Computed properties of La4Pd2Zn3Ag3 (Fmm2)

This crystal was derived from La2AuAg3 (Pmm2) by replacing 50% of the Ag by Zn in an ordered pattern, then replacing Au by Pd.

How was it computed?
We optimised the atoms and lattice with plane-wave r2SCAN in our DFT code, keeping the symmetry. For comparison we relaxed it with the hybrid HSE06 (our DFT code), PBEsol (our DFT code) and SCAN+rVV10 (VASP).

Computing times, on virtual CPUs of a shared AMD EPYC server
Method | k-points | One run
r2SCAN (our DFT code) | 6×6×6 | 3.4 min on 1 CPU
PBEsol (our DFT code) | 6×6×6 | 2.3 min on 1 CPU
SCAN+rVV10 (VASP) | 6×6×6 | not given
HSE06 (our DFT code) | 6×6×6 | 2 min on 12 CPUs
One run is the wall time to compute the 12-atom cell from scratch, at fixed geometry with those k-points, plus any analysis of its bands, orbitals and charges, which differs between methods.

HSE06 tends to make a metal's bands too wide and its moments too large, so a GGA is often nearer to measurement. SCAN+rVV10 is the meta-GGA SCAN with nonlocal correlation for dispersion forces. The density of states is a broadened average over interpolated bands, and can be 20% or more from the value at the Fermi level itself.

Where are the atoms?
data_La4Pd2Zn3Ag3
_symmetry_space_group_name_H-M 'Fmm2'
_symmetry_Int_Tables_number 42
_cell_length_a 7.688
_cell_length_b 9.254
_cell_length_c 15.847
_cell_angle_alpha 90
_cell_angle_beta 90
_cell_angle_gamma 90
loop_
_atom_site_label
_atom_site_fract_x
_atom_site_fract_y
_atom_site_fract_z
Zn1 0 0.2476 0.3398
Ag1 0 0.2585 0.1729
Zn2 0 0 0.5849
Ag2 0 0 0.0874
La1 0.25 0.25 0.4976
La2 0.2491 0 0.2644
Pd1 0 0 0.9124
Pd2 0 0 0.4207

What is known of its stability?
At 0 K, r2SCAN finds a vibration that is very soft or unstable.

What does the calculation predict?
Property | r2SCAN | HSE06 | PBEsol | SCAN+rVV10
Formation energy (eV/atom) | −0.511 | −0.539 | −0.461 | −0.537
Volume per atom (Å³) | 23.49 | 23.83 | 22.40 | 22.92
Density of states within 0.4 eV of E_F (states/eV per atom) | 0.68 | 0.59 | 0.71 | 0.65
Highest phonon at Γ (cm⁻¹) | 179 | n/a | 187 | n/a

It has no band gap in r2SCAN. It has none in HSE06 either. The machine-learned potential PET-OMAD-S has no result, as it relaxes the crystal to another structure.